Relaxed structures: CoNi3SiGe3

In CoNi3SiGe3, every Co atom was replaced by Ru, Pd, Ir or Pt. Each began in the structure of CoNi3SiGe3, and the atoms and the lattice relaxed within its symmetry.

RuNi3SiGe3 (Pm), relaxed in r2SCAN:
{"group": "Pm", "cell": {"a": 5.502, "b": 3.172, "c": 6.114, "beta": 90.14}, "sites": [["Ge", "1a", 0.1902, 0, 0.4287], ["Ge", "1a", 0.6878, 0, 0.0755], ["Ge", "1b", 0.8016, 0.5, 0.558], ["Ni", "1a", 0.4992, 0, 0.7006], ["Ni", "1b", 0.0064, 0.5, 0.1935], ["Ni", "1b", 0.4901, 0.5, 0.2976], ["Ru", "1a", 0.0102, 0, 0.8124], ["Si", "1b", 0.3145, 0.5, 0.9337]]}

RuNi3SiGe3 (Pm), relaxed in PBEsol:
{"group": "Pm", "cell": {"a": 5.521, "b": 3.141, "c": 6.076, "beta": 90.1}, "sites": [["Ge", "1a", 0.1897, 0, 0.4289], ["Ge", "1a", 0.6887, 0, 0.0761], ["Ge", "1b", 0.8014, 0.5, 0.5577], ["Ni", "1a", 0.4999, 0, 0.6977], ["Ni", "1b", 0.0052, 0.5, 0.192], ["Ni", "1b", 0.4886, 0.5, 0.3003], ["Ru", "1a", 0.0111, 0, 0.8133], ["Si", "1b", 0.3153, 0.5, 0.934]]}

PdNi3SiGe3 (Pm), relaxed in r2SCAN:
{"group": "Pm", "cell": {"a": 5.4, "b": 3.438, "c": 5.896, "beta": 90.05}, "sites": [["Ge", "1a", 0.193, 0, 0.5919], ["Ge", "1a", 0.6795, 0, 0.9097], ["Ge", "1b", 0.7981, 0.5, 0.4297], ["Ni", "1a", 0.4989, 0, 0.303], ["Ni", "1b", 0.003, 0.5, 0.8094], ["Ni", "1b", 0.487, 0.5, 0.6982], ["Pd", "1a", 0.0135, 0, 0.1846], ["Si", "1b", 0.327, 0.5, 0.0736]]}

PdNi3SiGe3 (Pm), relaxed in PBEsol:
{"group": "Pm", "cell": {"a": 5.391, "b": 3.43, "c": 5.835, "beta": 90.08}, "sites": [["Ge", "1a", 0.1912, 0, 0.594], ["Ge", "1a", 0.6796, 0, 0.907], ["Ge", "1b", 0.7996, 0.5, 0.4274], ["Ni", "1a", 0.5002, 0, 0.3061], ["Ni", "1b", 0.0008, 0.5, 0.8118], ["Ni", "1b", 0.4854, 0.5, 0.695], ["Pd", "1a", 0.0153, 0, 0.1828], ["Si", "1b", 0.3279, 0.5, 0.0759]]}

IrNi3SiGe3 (Pm), relaxed in PBEsol:
{"group": "Pm", "cell": {"a": 5.301, "b": 3.435, "c": 5.9, "beta": 90.3}, "sites": [["Ge", "1a", 0.1906, 0, 0.412], ["Ge", "1a", 0.6826, 0, 0.0919], ["Ge", "1b", 0.8045, 0.5, 0.5719], ["Ir", "1a", 0.0141, 0, 0.8149], ["Ni", "1a", 0.5043, 0, 0.6994], ["Ni", "1b", 0.0007, 0.5, 0.1899], ["Ni", "1b", 0.4877, 0.5, 0.2994], ["Si", "1b", 0.3156, 0.5, 0.9207]]}

PtNi3SiGe3 (Pm), relaxed in r2SCAN:
{"group": "Pm", "cell": {"a": 5.368, "b": 3.481, "c": 5.894, "beta": 90.11}, "sites": [["Ge", "1a", 0.1948, 0, 0.4062], ["Ge", "1a", 0.6787, 0, 0.093], ["Ge", "1b", 0.7995, 0.5, 0.5713], ["Ni", "1a", 0.4996, 0, 0.6982], ["Ni", "1b", 0.0028, 0.5, 0.1918], ["Ni", "1b", 0.488, 0.5, 0.2996], ["Pt", "1a", 0.0132, 0, 0.8153], ["Si", "1b", 0.3233, 0.5, 0.9246]]}

PtNi3SiGe3 (Pm), held on the lattice of CoNi3SiGe3, relaxed in r2SCAN:
{"group": "Pm", "cell": {"a": 5.231, "b": 3.369, "c": 5.819, "beta": 90.19}, "sites": [["Ge", "1a", 0.1907, 0, 0.4076], ["Ge", "1a", 0.6756, 0, 0.0931], ["Ge", "1b", 0.8022, 0.5, 0.5679], ["Ni", "1a", 0.5027, 0, 0.6947], ["Ni", "1b", 0.4847, 0.5, 0.3039], ["Ni", "1b", 0.9993, 0.5, 0.1892], ["Pt", "1a", 0.0148, 0, 0.8171], ["Si", "1b", 0.3299, 0.5, 0.9265]]}

PtNi3SiGe3 (Pm), held on the lattice of CoNi3SiGe3, relaxed in PBEsol:
{"group": "Pm", "cell": {"a": 5.243, "b": 3.356, "c": 5.764, "beta": 90.15}, "sites": [["Ge", "1a", 0.1889, 0, 0.4059], ["Ge", "1a", 0.6754, 0, 0.0955], ["Ge", "1b", 0.8032, 0.5, 0.5688], ["Ni", "1a", 0.5037, 0, 0.6918], ["Ni", "1b", 0.4828, 0.5, 0.307], ["Ni", "1b", 0.9978, 0.5, 0.1871], ["Pt", "1a", 0.0164, 0, 0.819], ["Si", "1b", 0.3318, 0.5, 0.9249]]}
